Relaxed structures: MgCdZn2Te4

The amount of As in MgCdZn2Te4 was varied, by putting it in place of one Te atom (next to 1 Cd, 2 Mg and 1 Zn) in cells of 32, 16 and 8 atoms. In each cell the atoms and the lattice relaxed.

MgCdZn2Te4 (Pm), relaxed in r2SCAN:
{"group": "Pm", "cell": {"a": 7.367, "b": 4.452, "c": 7.683, "beta": 90.02}, "sites": [["Cd", "1b", 0.995, 0.5, 0.6653], ["Mg", "1a", 0.9974, 0, 0.1678], ["Te", "1a", 0.1404, 0, 0.8371], ["Te", "1a", 0.6166, 0, 0.1675], ["Te", "1b", 0.1398, 0.5, 0.3283], ["Te", "1b", 0.6107, 0.5, 0.6669], ["Zn", "1a", 0.5001, 0, 0.8344], ["Zn", "1b", 0.5, 0.5, 0.3327]]}

MgCdZn2Te4 (Pm), relaxed in r2SCAN+D3(BJ)-ATM:
{"group": "Pm", "cell": {"a": 7.337, "b": 4.429, "c": 7.641, "beta": 90.02}, "sites": [["Cd", "1b", 0.9945, 0.5, 0.6652], ["Mg", "1a", 0.997, 0, 0.1679], ["Te", "1a", 0.1407, 0, 0.8372], ["Te", "1a", 0.6167, 0, 0.1676], ["Te", "1b", 0.1401, 0.5, 0.328], ["Te", "1b", 0.6106, 0.5, 0.6669], ["Zn", "1a", 0.5003, 0, 0.8345], ["Zn", "1b", 0.5002, 0.5, 0.3326]]}

MgCdZn2Te4 (Pm), relaxed in HSE06:
{"group": "Pm", "cell": {"a": 7.372, "b": 4.465, "c": 7.715, "beta": 90.01}, "sites": [["Cd", "1b", 0.9959, 0.5, 0.6658], ["Mg", "1a", 0.9978, 0, 0.1679], ["Te", "1a", 0.139, 0, 0.8374], ["Te", "1a", 0.6169, 0, 0.1672], ["Te", "1b", 0.1383, 0.5, 0.3287], ["Te", "1b", 0.6114, 0.5, 0.6666], ["Zn", "1a", 0.5004, 0, 0.834], ["Zn", "1b", 0.5003, 0.5, 0.3323]]}

As substituting for Te (next to 1 Cd, 2 Mg and 1 Zn) in MgCdZn2Te4 (Pm), 6.25% As, spin-polarized, relaxed in r2SCAN:
32
Lattice="-7.364 0 -7.6206 7.3713 0 -7.6277 7.3677 -8.8272 -0.0036" pbc="T T T"
Te 4.569 -4.419 -13.967
Mg 7.389 -8.694 -13.868
Te 1.041 -2.199 -12.755
Zn 3.69 -6.62 -12.698
Zn 3.693 -2.206 -12.724
Cd 7.406 -6.62 -10.441
Te 4.553 -6.62 -10.164
Te -2.855 -2.209 -10.158
Cd -0.025 -2.215 -10.165
Te 4.513 -2.205 -10.162
Zn 3.7 -8.818 -8.878
Te 8.41 -8.788 -8.899
Zn 11.057 -8.815 -8.884
Te 8.41 -4.453 -8.899
Zn 3.7 -4.423 -8.878
Te 1.05 -4.422 -8.818
Mg 7.321 -8.82 -6.364
Mg 7.321 -4.421 -6.364
Te 4.532 -8.806 -6.331
Te 11.933 -8.821 -6.347
Te 4.532 -4.435 -6.331
Mg 0.017 -4.547 -6.24
As 1.057 -6.62 -5.174
Zn 3.447 -6.62 -5.085
Te 8.407 -6.62 -5.117
Te 1.037 -2.214 -5.131
Zn 3.69 -2.208 -5.099
Te 4.492 -6.62 -2.564
Cd 7.314 -6.62 -2.544
Cd -0.029 -2.198 -2.541
Zn 3.685 -4.426 -1.256
Te 8.414 -8.819 -1.197

As substituting for Te (next to 1 Cd, 2 Mg and 1 Zn) in MgCdZn2Te4 (Pm), 6.25% As, spin-polarized, relaxed in PBEsol:
32
Lattice="-7.3242 0 -7.5742 7.3191 0 -7.5693 7.3217 -8.7285 0.0024" pbc="T T T"
Te 4.511 -4.369 -13.875
Mg 7.312 -8.581 -13.774
Te 1.033 -2.16 -12.658
Zn 3.658 -6.546 -12.602
Zn 3.663 -2.179 -12.628
Cd 7.351 -6.546 -10.361
Te 4.526 -6.546 -10.095
Te -2.838 -2.185 -10.095
Cd -0.034 -2.182 -10.1
Te 4.484 -2.18 -10.093
Zn 3.671 -8.719 -8.822
Te 8.352 -8.684 -8.828
Zn 10.979 -8.716 -8.82
Te 1.041 -4.363 -8.762
Zn 3.671 -4.373 -8.822
Te 8.352 -4.409 -8.828
Te 4.484 -8.703 -6.291
Te 11.835 -8.724 -6.301
Te 4.484 -4.389 -6.291
Mg 7.259 -4.365 -6.308
Mg -0.062 0 -6.31
Mg -0.007 -4.511 -6.205
As 1.064 -6.546 -5.12
Te 8.358 -6.546 -5.058
Te 1.036 -2.204 -5.086
Zn 3.666 -2.185 -5.056
Zn 3.443 -6.546 -5.036
Te 4.474 -6.546 -2.545
Cd 7.271 -6.546 -2.514
Cd -0.032 -2.182 -2.528
Zn 3.66 -4.376 -1.251
Te 1.043 -0.001 -1.191

As substituting for Te (next to 1 Cd, 2 Mg and 1 Zn) in MgCdZn2Te4 (Pm), 6.25% As, spin-polarized, relaxed in r2SCAN+D3(BJ)-ATM:
32
Lattice="-7.3342 0 -7.5747 7.3434 0 -7.5836 7.3388 -8.7808 -0.0045" pbc="T T T"
Te 4.554 -4.396 -13.885
Mg 7.356 -8.65 -13.782
Te 1.04 -2.19 -12.683
Zn 3.677 -6.586 -12.623
Zn 3.681 -2.194 -12.648
Cd 7.371 -6.586 -10.386
Te 4.536 -6.586 -10.103
Te -2.843 -2.197 -10.097
Cd -0.028 -2.205 -10.106
Te 4.496 -2.194 -10.101
Te 8.379 -8.74 -8.851
Te 8.379 -4.432 -8.851
Zn 3.687 -8.772 -8.824
Zn 11.014 -8.769 -8.833
Te 1.049 -4.398 -8.762
Zn 3.687 -4.399 -8.824
Te 4.518 -8.758 -6.291
Mg 7.291 -8.772 -6.329
Te 11.888 -8.776 -6.31
Te 4.518 -4.413 -6.291
Mg 7.291 -4.399 -6.329
Mg 0.013 -4.521 -6.199
As 1.058 -6.586 -5.152
Zn 3.439 -6.586 -5.055
Te 8.377 -6.586 -5.089
Te 1.036 -2.2 -5.104
Zn 3.676 -2.196 -5.069
Te 4.476 -6.586 -2.55
Cd 7.284 -6.586 -2.528
Cd -0.032 -2.185 -2.527
Te 8.383 -8.773 -1.187
Zn 3.671 -4.403 -1.25

As substituting for Te (next to 1 Cd, 2 Mg and 1 Zn) in MgCdZn2Te4 (Pm), 6.25% As, spin-polarized, relaxed in HSE06:
32
Lattice="-7.3557 0 -7.5824 7.392 0 -7.6175 7.3738 -8.9391 -0.0175" pbc="T T T"
Te 4.615 -4.48 -13.93
Mg 7.441 -8.878 -13.737
Zn 3.697 -6.704 -12.713
Te 1.061 -2.301 -12.711
Zn 3.728 -2.247 -12.695
Cd 7.299 -6.704 -10.324
Te 4.502 -6.704 -10.147
Cd 0.004 -2.301 -10.105
Te -2.83 -2.235 -10.114
Te 4.544 -2.235 -10.131
Te 8.433 -8.907 -8.971
Te 8.433 -4.502 -8.971
Zn 11.107 -8.925 -8.899
Zn 3.701 -4.457 -8.854
Zn -3.673 -0.013 -8.836
Te 1.039 -4.514 -8.737
Mg 7.355 -8.915 -6.417
Mg 7.355 -4.493 -6.417
Te 4.565 -8.935 -6.322
Te 11.971 -8.929 -6.347
Te 4.565 -4.474 -6.322
Mg 0.049 -4.53 -6.12
As 1.095 -6.704 -5.161
Te 8.395 -6.704 -5.152
Zn 3.536 -6.704 -5.118
Te 1.043 -2.168 -5.111
Zn 3.71 -2.223 -5.095
Te 4.508 -6.704 -2.576
Cd 7.339 -6.704 -2.559
Cd -0.014 -2.168 -2.505
Zn 3.715 -4.484 -1.282
Te 8.395 -8.894 -1.154

As substituting for Te (next to 1 Cd, 2 Mg and 1 Zn) in MgCdZn2Te4 (Pm), 12.5% As, spin-polarized, relaxed in r2SCAN:
16
Lattice="-7.368 4.3945 0.0102 7.368 4.3945 -0.0102 0.0106 -4.3945 -7.5316" pbc="T T T"
Mg -0.006 -0.115 -6.171
Te -2.808 0.015 -6.235
Te 4.56 -0.015 -6.245
Mg -0.006 4.509 -6.171
As 1.076 -2.197 -5.131
Te 1.045 2.197 -5.077
Zn -3.901 2.197 -5.024
Zn 3.681 2.197 -5.029
Cd 0.037 6.592 -2.754
Te -2.865 2.197 -2.516
Cd -0.04 2.197 -2.508
Te 4.561 2.197 -2.505
Te 1.049 -0.031 -1.216
Zn -3.674 4.396 -1.227
Te 1.049 4.426 -1.216
Zn 3.694 4.393 -1.238

As substituting for Te (next to 1 Cd, 2 Mg and 1 Zn) in MgCdZn2Te4 (Pm), 12.5% As, spin-polarized, relaxed in PBEsol:
16
Lattice="-7.3262 4.3542 0.006 7.3262 4.3542 -0.006 0.0063 -4.3542 -7.4629" pbc="T T T"
Te -2.811 0.018 -6.182
Te 4.515 -0.018 -6.188
Mg -0.026 -0.124 -6.112
Mg -0.026 4.478 -6.112
As 1.087 -2.177 -5.069
Zn -3.859 2.177 -4.969
Te 1.04 2.177 -5.031
Zn 3.655 2.177 -4.98
Cd 0.023 6.531 -2.727
Te -2.832 2.177 -2.494
Cd -0.031 2.177 -2.482
Te 4.536 2.177 -2.482
Te 1.045 -0.038 -1.21
Zn -3.656 4.354 -1.227
Te 1.045 4.393 -1.21
Zn 3.67 4.354 -1.233

As substituting for Te (next to 1 Cd, 2 Mg and 1 Zn) in MgCdZn2Te4 (Pm), 12.5% As, spin-polarized, relaxed in r2SCAN+D3(BJ)-ATM:
16
Lattice="-7.3406 4.3727 0.0103 7.3406 4.3727 -0.0103 0.0107 -4.3727 -7.4845" pbc="T T T"
Te -2.795 0.017 -6.193
Te 4.545 -0.017 -6.203
Mg -0.011 -0.114 -6.13
Mg -0.011 4.487 -6.13
As 1.076 -2.186 -5.106
Zn -3.882 2.186 -4.994
Te 1.044 2.186 -5.049
Zn 3.669 2.186 -4.997
Cd 0.034 6.559 -2.742
Te -2.854 2.186 -2.5
Cd -0.043 2.186 -2.492
Te 4.545 2.186 -2.486
Te 1.046 -0.033 -1.208
Zn -3.662 4.375 -1.219
Te 1.046 4.406 -1.208
Zn 3.679 4.371 -1.23

As substituting for Te (next to 1 Cd, 2 Mg and 1 Zn) in MgCdZn2Te4 (Pm), 25% As, relaxed in r2SCAN:
8
Lattice="0 -4.2978 0 -7.355 0 0.0076 0.0079 0 -7.4836" pbc="T T T"
Te -2.805 0 -6.185
Mg -0.004 0 -6.064
As -6.273 -2.149 -5.073
Zn -3.885 -2.149 -4.979
Cd -7.327 -2.149 -2.701
Te -2.811 -2.149 -2.51
Te -6.3 0 -1.179
Zn -3.66 0 -1.209

As substituting for Te (next to 1 Cd, 2 Mg and 1 Zn) in MgCdZn2Te4 (Pm), 25% As, relaxed in PBEsol:
8
Lattice="0 -4.2622 0 -7.3225 0 -0.0011 -0.0008 0 -7.4013" pbc="T T T"
Te -2.816 0 -6.122
Mg -0.032 0 -5.985
As -6.236 -2.131 -5.028
Zn -3.86 -2.131 -4.921
Cd -7.298 -2.131 -2.679
Te -2.789 -2.131 -2.487
Te -6.272 0 -1.179
Zn -3.652 0 -1.209

As substituting for Te (next to 1 Cd, 2 Mg and 1 Zn) in MgCdZn2Te4 (Pm), 25% As, relaxed in r2SCAN+D3(BJ)-ATM:
8
Lattice="0 -4.2742 0 -7.3281 0 0.0076 0.008 0 -7.4395" pbc="T T T"
Te -2.793 0 -6.146
Mg -0.009 0 -6.026
As -6.246 -2.137 -5.051
Zn -3.868 -2.137 -4.948
Cd -7.302 -2.137 -2.69
Te -2.8 -2.137 -2.494
Te -6.278 0 -1.169
Zn -3.649 0 -1.2
